Computed properties of Sc4Se5S (Fdd2)

Sc4Se5S was modelled from Sc2S3 (Fddd) by replacing 83.3% of the S by Se in an ordered pattern.

How was it computed?
Structure relaxed by PBEsol in our DFT code. Also run on that structure: the hybrid HSE06 (VASP). Relaxed separately: the machine-learned potential PET-MAD-S 1.6.

Computing times, on virtual CPUs of a shared AMD EPYC server
Method | k-points | One run
PBEsol (our DFT code) | 4×4×4 | 1.8 min on 1 CPU
r2SCAN (our DFT code) | 4×4×4 | 66 s on 2 CPUs
HSE06 (VASP) | 2×2×2 | not given
PET-MAD-S 1.6 | n/a | under 1 s on 1 CPU
One run is the wall time to compute the 20-atom cell from scratch, at fixed geometry with those k-points, plus any analysis of its bands, orbitals and charges, which differs between methods.

The formation energy's elemental references include the S8 molecule.

Where are the atoms?
The crystal is orthorhombic (Fdd2). Its primitive cell in POSCAR format:
Sc4Se5S
1.0
3.8139 5.256 0
-3.8139 5.256 0
3.8139 0 11.3312
Se S Sc
10 2 8
Direct
0.9988 0.5012 0.5
0.7488 0.2512 0
0.9154 0.0908 0.6651
0.3298 0.1624 0.8347
0.4145 0.5777 0.6653
0.8305 0.6758 0.8349
0.5742 0.4195 0.3349
0.6723 0.8355 0.1653
0.0876 0.9202 0.3347
0.1592 0.3346 0.1651
0.2684 0.7316 0
0.5184 0.9816 0.5
0.8303 0.67 0.3358
0.4161 0.5842 0.1642
0.6658 0.8339 0.6642
0.58 0.4197 0.8358
0.4911 0.9978 0.0016
0.7427 0.2462 0.4984
0.0038 0.5073 0.9984
0.2522 0.7589 0.5016

What does the calculation predict?
Band gap (eV): PBEsol gives 0.42, HSE06 gives 1.33
Formation energy (eV/atom): PBEsol gives −1.774, PET-MAD-S 1.6 gives −2.019
Volume per atom (Å³): PBEsol gives 22.71, PET-MAD-S 1.6 gives 23.70
Bulk modulus (GPa): PET-MAD-S 1.6 gives 50

In PBEsol the gap is nearly direct; the valence edge is mainly Se p; the conduction edge is mainly Sc d.

What is known of its stability?
At 0 K, PBEsol finds no imaginary vibration at the zone centre.